Trigonal In2Ga2N3Sb from first principles

This crystal was derived from In2Ga2As3Sb (R3m; itself made from GaAs by substitution) by replacing As by N.

Our DFT code relaxed the cell in r2SCAN, with our DFT code's soft PAW datasets, plane waves to 500 eV, Gaussian smearing of 0.1 eV. A copy was also relaxed with the hybrid HSE06 (our DFT code), PBEsol (our DFT code) and the machine-learned potential PET-OMAD-S.

Computing times, on virtual CPUs of a shared AMD EPYC server
Method | k-points | One run
r2SCAN (our DFT code) | 11×11×11 | 2.9 min on 1 CPU
PBEsol (our DFT code) | 11×11×11 | 1.7 min on 1 CPU
v2-sregTM (VASP) | 11×11×11 | not given
r2SCAN+D3(BJ) (VASP) | 11×11×11 | not given
HSE06 (our DFT code) | 10×10×10 | 64 s on 16 CPUs
PET-OMAD-S | n/a | under 1 s on 1 CPU
One run is the wall time to compute the 8-atom cell from scratch, at fixed geometry with those k-points, plus any analysis of its bands, orbitals and charges, which differs between methods.

HSE06 tends to make a metal's bands too wide and its moments too large, so a GGA is often nearer to measurement. The density of states is a broadened average over interpolated bands, and can be 20% or more from the value at the Fermi level itself.

data_In2Ga2N3Sb
_symmetry_space_group_name_H-M 'R3m'
_symmetry_Int_Tables_number 160
_cell_length_a 3.587
_cell_length_b 3.587
_cell_length_c 37.151
_cell_angle_alpha 90
_cell_angle_beta 90
_cell_angle_gamma 120
loop_
_atom_site_label
_atom_site_fract_x
_atom_site_fract_y
_atom_site_fract_z
Ga1 0 0 0.9835
Ga2 0 0 0.7643
N1 0 0 0.9323
N2 0 0 0.1882
N3 0 0 0.443
In1 0 0 0.2462
In2 0 0 0.5027
Sb1 0 0 0.6899

Property | Method and value
Formation energy (eV/atom) | r2SCAN gives 0.032, HSE06 gives 0.149, PBEsol gives 0.079, PET-OMAD-S gives 0.050
Volume per atom (Å³) | r2SCAN gives 17.25, HSE06 gives 17.16, PBEsol gives 17.06, PET-OMAD-S gives 16.97
Bulk modulus (GPa) | PBEsol gives 95, PET-OMAD-S gives 94
Density of states at E_F (states/eV per atom) | r2SCAN gives 0.11, HSE06 gives 0.11, PBEsol gives 0.20
Shear modulus (GPa) | PBEsol gives 28, PET-OMAD-S gives 25
Debye temperature from elasticity (K) | PBEsol gives 269, PET-OMAD-S gives 255

It has no band gap in r2SCAN. It has none in HSE06 either.

At 0 K, r2SCAN finds no imaginary vibration at the zone centre. In r2SCAN it is unstable against its elements.